YCo2Ni2B (C222)

This crystal was derived from YNi4B (P6/mmm) by replacing 50% of the Ni by Co in an ordered pattern.

How was it computed?
VASP relaxed the cell in PBEsol, with PBE PAW potentials (B, Co, Ni, Y_sv), a 520 eV cutoff, Gaussian smearing of 0.1 eV. That geometry also served for TPSS (VASP) and PBE (Quantum ESPRESSO). A copy was also relaxed with the machine-learned potential SevenNet-l3i5.

Computing times, on virtual CPUs of a shared server
Method | k-points | One run
PBEsol (VASP) | 7×7×5 | not given
PBE (Quantum ESPRESSO) | 7×7×5 | 5.1 min on 16 CPUs
TPSS (VASP) | 7×7×5 | not given
SevenNet-l3i5 | n/a | under 1 s on 1 CPU
One run is the wall time to compute the 12-atom cell from scratch, at fixed geometry with those k-points, plus any analysis of its bands, orbitals and charges, which differs between methods.

The density of states is a broadened average over interpolated bands, and can be 20% or more from the value at the Fermi level itself. The orbitals' densities at the program's own Fermi level add up to more than the PBEsol density of states. Two such values in three are over 10% too low, and some by half. The spins were started parallel, and another order may lie lower.

What does the calculation predict?
Formation energy (eV/atom): PBEsol gives −0.410, SevenNet-l3i5 gives −0.396
Spin moment per atom (μB): PBEsol gives 0.11, TPSS gives 0.22, PBE gives 0.20
Volume per atom (Å³): PBEsol gives 11.82, SevenNet-l3i5 gives 12.38
Bulk modulus (GPa): SevenNet-l3i5 gives 162
Density of states within 0.4 eV of E_F (states/eV per atom): PBEsol gives 1.00, TPSS gives 0.92, PBE gives 0.96

It has no band gap in PBEsol, and the states at the Fermi level are mainly Co d and Ni d. With 10×10×6 k-points in place of 7×7×5, PBEsol converged to another spin state.

What is known of its stability?
At 0 K, SevenNet-l3i5 finds it unstable, with imaginary vibration in a supercell of 48 atoms (down to 47i cm⁻¹). Its PBEsol energy of mixing from YNi4B and YCo4B in the P6/mmm structure is +9 meV/atom.

Where are the atoms?
The crystal is orthorhombic, C222 (No. 21), with a = 4.899 Å, b = 8.463 Å, c = 6.840 Å. Its sites are B 4h (0, 0.331, 1/2); Ni 4g (0, 0.342, 0), 4k (1/4, 1/4, 0.715); Co 4j (0, 1/2, 0.294), 4k (1/4, 1/4, 0.284); Y 2d (0, 0, 1/2), 2a (0, 0, 0).